Relaxed structures: Sr5SSe4

Hydrostatic pressure was applied to Sr5SSe4. The atoms and the lattice relaxed at each pressure.

Sr5SSe4 (I4/mmm), at 1 GPa, relaxed in r2SCAN:
{"group": "I4/mmm", "cell": {"a": 4.376, "c": 30.918}, "sites": [["S", "2b", 0, 0, 0.5], ["Se", "4e", 0, 0, 0.0992], ["Se", "4e", 0, 0, 0.3008], ["Sr", "2a", 0, 0, 0], ["Sr", "4e", 0, 0, 0.1998], ["Sr", "4e", 0, 0, 0.4022]]}

Sr5SSe4 (I4/mmm), at 1 GPa, relaxed in PBEsol:
{"group": "I4/mmm", "cell": {"a": 4.322, "c": 30.538}, "sites": [["S", "2b", 0, 0, 0.5], ["Se", "4e", 0, 0, 0.0993], ["Se", "4e", 0, 0, 0.3008], ["Sr", "2a", 0, 0, 0], ["Sr", "4e", 0, 0, 0.1999], ["Sr", "4e", 0, 0, 0.4023]]}

Sr5SSe4 (I4/mmm), at 2 GPa, relaxed in r2SCAN:
{"group": "I4/mmm", "cell": {"a": 4.348, "c": 30.722}, "sites": [["S", "2b", 0, 0, 0.5], ["Se", "4e", 0, 0, 0.0993], ["Se", "4e", 0, 0, 0.3008], ["Sr", "2a", 0, 0, 0], ["Sr", "4e", 0, 0, 0.1999], ["Sr", "4e", 0, 0, 0.4022]]}

Sr5SSe4 (I4/mmm), at 2 GPa, relaxed in PBEsol:
{"group": "I4/mmm", "cell": {"a": 4.295, "c": 30.347}, "sites": [["S", "2b", 0, 0, 0.5], ["Se", "4e", 0, 0, 0.0994], ["Se", "4e", 0, 0, 0.3008], ["Sr", "2a", 0, 0, 0], ["Sr", "4e", 0, 0, 0.1999], ["Sr", "4e", 0, 0, 0.4022]]}

Sr5SSe4 (I4/mmm), at 3 GPa, relaxed in r2SCAN:
{"group": "I4/mmm", "cell": {"a": 4.323, "c": 30.543}, "sites": [["S", "2b", 0, 0, 0.5], ["Se", "4e", 0, 0, 0.0994], ["Se", "4e", 0, 0, 0.3008], ["Sr", "2a", 0, 0, 0], ["Sr", "4e", 0, 0, 0.1999], ["Sr", "4e", 0, 0, 0.4022]]}

Sr5SSe4 (I4/mmm), at 3 GPa, relaxed in PBEsol:
{"group": "I4/mmm", "cell": {"a": 4.27, "c": 30.173}, "sites": [["S", "2b", 0, 0, 0.5], ["Se", "4e", 0, 0, 0.0995], ["Se", "4e", 0, 0, 0.3008], ["Sr", "2a", 0, 0, 0], ["Sr", "4e", 0, 0, 0.1999], ["Sr", "4e", 0, 0, 0.4022]]}

Sr5SSe4 (I4/mmm), at 4 GPa, relaxed in r2SCAN:
{"group": "I4/mmm", "cell": {"a": 4.299, "c": 30.376}, "sites": [["S", "2b", 0, 0, 0.5], ["Se", "4e", 0, 0, 0.0994], ["Se", "4e", 0, 0, 0.3008], ["Sr", "2a", 0, 0, 0], ["Sr", "4e", 0, 0, 0.1999], ["Sr", "4e", 0, 0, 0.4022]]}

Sr5SSe4 (I4/mmm), at 4 GPa, relaxed in PBEsol:
{"group": "I4/mmm", "cell": {"a": 4.247, "c": 30.009}, "sites": [["S", "2b", 0, 0, 0.5], ["Se", "4e", 0, 0, 0.0995], ["Se", "4e", 0, 0, 0.3008], ["Sr", "2a", 0, 0, 0], ["Sr", "4e", 0, 0, 0.2], ["Sr", "4e", 0, 0, 0.4022]]}
